Relaxed structures: HfTi3C3N

In HfTi3C3N, one Ti atom in 12 (site 2 of 3) was replaced by Nb or W. All runs used one cell of 32 atoms, in which the atoms and the lattice relaxed.

Nb substituting for Ti (site 2 of 3) in HfTi3C3N (R3m), 1 in 12, relaxed in PBEsol (Quantum ESPRESSO):
{"group": "R3m", "cell": {"a": 6.196, "c": 30.087}, "sites": [["C", "3a", 0, 0, 0.2501], ["C", "3a", 0, 0, 0.5009], ["C", "3a", 0, 0, 0.7522], ["C", "9b", 0.0029, 0.5014, 0.2505], ["C", "9b", 0.1668, 0.3336, 0.0855], ["C", "9b", 0.1681, 0.3363, 0.8338], ["Hf", "3a", 0, 0, 0.3757], ["Hf", "9b", 0.1667, 0.3335, 0.709], ["N", "3a", 0, 0, 0.9975], ["N", "9b", 0.0006, 0.5003, 0.9975], ["Nb", "3a", 0, 0, 0.8746], ["Ti", "3a", 0, 0, 0.1276], ["Ti", "3a", 0, 0, 0.6215], ["Ti", "9b", 0.0013, 0.5007, 0.1273], ["Ti", "9b", 0.1669, 0.3337, 0.208], ["Ti", "9b", 0.1675, 0.335, 0.9552]]}

W substituting for Ti (site 2 of 3) in HfTi3C3N (R3m), 1 in 12, relaxed in PBEsol (Quantum ESPRESSO):
{"group": "R3m", "cell": {"a": 6.183, "c": 29.995}, "sites": [["C", "3a", 0, 0, 0.2476], ["C", "3a", 0, 0, 0.4989], ["C", "3a", 0, 0, 0.7502], ["C", "9b", 0.0001, 0.5001, 0.2476], ["C", "9b", 0.0002, 0.5001, 0.7502], ["C", "9b", 0.1671, 0.3342, 0.8323], ["Hf", "3a", 0, 0, 0.6243], ["Hf", "9b", 0.0002, 0.5001, 0.6245], ["N", "3a", 0, 0, 0.0028], ["N", "9b", 0.1668, 0.3337, 0.3361], ["Ti", "3a", 0, 0, 0.3791], ["Ti", "3a", 0, 0, 0.8717], ["Ti", "9b", 0.0006, 0.5003, 0.1252], ["Ti", "9b", 0.0011, 0.5006, 0.3783], ["Ti", "9b", 0.167, 0.334, 0.2059], ["W", "3a", 0, 0, 0.1252]]}
